Relaxed structures: Mg3Ag3Zn2

Films of Mg3Ag3Zn2 were cut with (010) or (100) faces. Each has the bulk's composition, and bare surfaces. Indices refer to the conventional cell of the ordered crystal (Immm). The in-plane lattice was held at the bulk's, and all atoms relaxed.

The (010) surface of Mg3Ag3Zn2 (Immm), 11.2 Å film, relaxed in r2SCAN:
40
Lattice="18.2247 0 0 0 3.3286 0 0 0 21.9757" pbc="T T F"
Mg 2.33 0 6.301
Mg 15.895 0 6.301
Mg 9.112 1.664 6.298
Ag 6.708 0 6.46
Ag 11.517 0 6.46
Ag 0 1.664 6.46
Zn 4.605 1.664 6.774
Zn 13.619 1.664 6.774
Mg 0 0 8.69
Ag 9.112 0 8.684
Ag 2.364 1.664 8.665
Mg 6.814 1.664 8.694
Mg 11.41 1.664 8.694
Ag 15.86 1.664 8.665
Zn 4.496 0 8.888
Zn 13.729 0 8.888
Mg 2.29 0 10.988
Ag 6.747 0 10.988
Ag 11.478 0 10.988
Mg 15.934 0 10.988
Ag 0 1.664 10.988
Zn 4.618 1.664 10.988
Mg 9.112 1.664 10.988
Zn 13.607 1.664 10.988
Zn 4.496 0 13.087
Zn 13.729 0 13.087
Mg 0 0 13.286
Ag 9.112 0 13.291
Ag 2.364 1.664 13.31
Mg 6.814 1.664 13.282
Mg 11.41 1.664 13.282
Ag 15.86 1.664 13.31
Zn 4.605 1.664 15.202
Zn 13.619 1.664 15.202
Ag 6.708 0 15.516
Ag 11.517 0 15.516
Ag 0 1.664 15.516
Mg 2.33 0 15.674
Mg 15.895 0 15.674
Mg 9.112 1.664 15.677

The (010) surface of Mg3Ag3Zn2 (Immm), 11.2 Å film, relaxed in PBEsol:
40
Lattice="18.1071 0 0 0 3.3129 0 0 0 21.9757" pbc="T T F"
Mg 2.302 0 6.311
Mg 15.805 0 6.311
Mg 9.054 1.656 6.303
Ag 6.669 0 6.499
Ag 11.438 0 6.499
Ag 0 1.656 6.496
Zn 4.583 1.656 6.792
Zn 13.524 1.656 6.792
Mg 0 0 8.709
Ag 9.054 0 8.683
Ag 2.349 1.656 8.666
Mg 6.776 1.656 8.715
Mg 11.332 1.656 8.715
Ag 15.758 1.656 8.666
Zn 4.46 0 8.897
Zn 13.647 0 8.897
Mg 2.275 0 10.988
Ag 6.704 0 10.988
Ag 11.403 0 10.988
Mg 15.833 0 10.988
Ag 0 1.656 10.988
Zn 4.593 1.656 10.988
Mg 9.054 1.656 10.988
Zn 13.514 1.656 10.988
Zn 4.46 0 13.079
Zn 13.647 0 13.079
Mg 0 0 13.267
Ag 9.054 0 13.293
Ag 2.349 1.656 13.31
Mg 6.776 1.656 13.261
Mg 11.332 1.656 13.261
Ag 15.758 1.656 13.31
Zn 4.583 1.656 15.184
Zn 13.524 1.656 15.184
Ag 6.669 0 15.477
Ag 11.438 0 15.477
Ag 0 1.656 15.48
Mg 2.302 0 15.665
Mg 15.805 0 15.665
Mg 9.054 1.656 15.672

The (100) surface of Mg3Ag3Zn2 (Immm), 8.3 Å film, relaxed in r2SCAN:
40
Lattice="18.2247 0 0 0 4.5114 0 0 0 19.6212" pbc="T T F"
Ag 0 2.256 6.348
Mg 9.112 2.256 6.33
Ag 2.561 0 6.548
Ag 15.664 0 6.548
Mg 6.49 0 6.551
Mg 11.735 0 6.551
Zn 4.59 2.256 6.925
Zn 13.635 2.256 6.925
Mg 0 0 7.875
Ag 9.112 0 7.881
Ag 6.974 2.256 8.028
Ag 11.251 2.256 8.028
Mg 2.219 2.256 8.136
Mg 16.006 2.256 8.136
Zn 4.363 0 8.416
Zn 13.862 0 8.416
Ag 2.018 0 9.811
Mg 6.902 0 9.811
Mg 11.323 0 9.811
Ag 16.207 0 9.811
Ag 0 2.256 9.811
Zn 4.809 2.256 9.811
Mg 9.112 2.256 9.811
Zn 13.416 2.256 9.811
Zn 4.363 0 11.206
Zn 13.862 0 11.206
Mg 2.219 2.256 11.485
Mg 16.006 2.256 11.485
Ag 6.974 2.256 11.593
Ag 11.251 2.256 11.593
Mg 0 0 11.746
Ag 9.112 0 11.741
Zn 4.59 2.256 12.696
Zn 13.635 2.256 12.696
Ag 2.561 0 13.073
Mg 6.49 0 13.07
Mg 11.735 0 13.07
Ag 15.664 0 13.073
Ag 0 2.256 13.273
Mg 9.112 2.256 13.292

The (100) surface of Mg3Ag3Zn2 (Immm), 8.3 Å film, relaxed in PBEsol:
40
Lattice="18.1071 0 0 0 4.4862 0 0 0 19.6212" pbc="T T F"
Mg 9.054 2.243 6.304
Ag 0 2.243 6.356
Ag 2.575 0 6.577
Mg 6.433 0 6.552
Mg 11.674 0 6.552
Ag 15.533 0 6.577
Zn 4.556 2.243 6.937
Zn 13.551 2.243 6.937
Mg 0 0 7.851
Ag 9.054 0 7.884
Ag 6.945 2.243 8.024
Ag 11.162 2.243 8.024
Mg 2.197 2.243 8.146
Mg 15.91 2.243 8.146
Zn 4.326 0 8.459
Zn 13.781 0 8.459
Ag 1.968 0 9.811
Mg 6.874 0 9.811
Mg 11.233 0 9.811
Ag 16.139 0 9.811
Ag 0 2.243 9.811
Zn 4.828 2.243 9.811
Mg 9.054 2.243 9.811
Zn 13.279 2.243 9.811
Zn 4.326 0 11.163
Zn 13.781 0 11.163
Mg 2.197 2.243 11.475
Mg 15.91 2.243 11.475
Ag 6.945 2.243 11.597
Ag 11.162 2.243 11.597
Ag 9.054 0 11.737
Mg 0 0 11.77
Zn 4.556 2.243 12.684
Zn 13.551 2.243 12.684
Ag 2.575 0 13.044
Ag 15.533 0 13.044
Mg 6.433 0 13.069
Mg 11.674 0 13.069
Ag 0 2.243 13.265
Mg 9.054 2.243 13.317
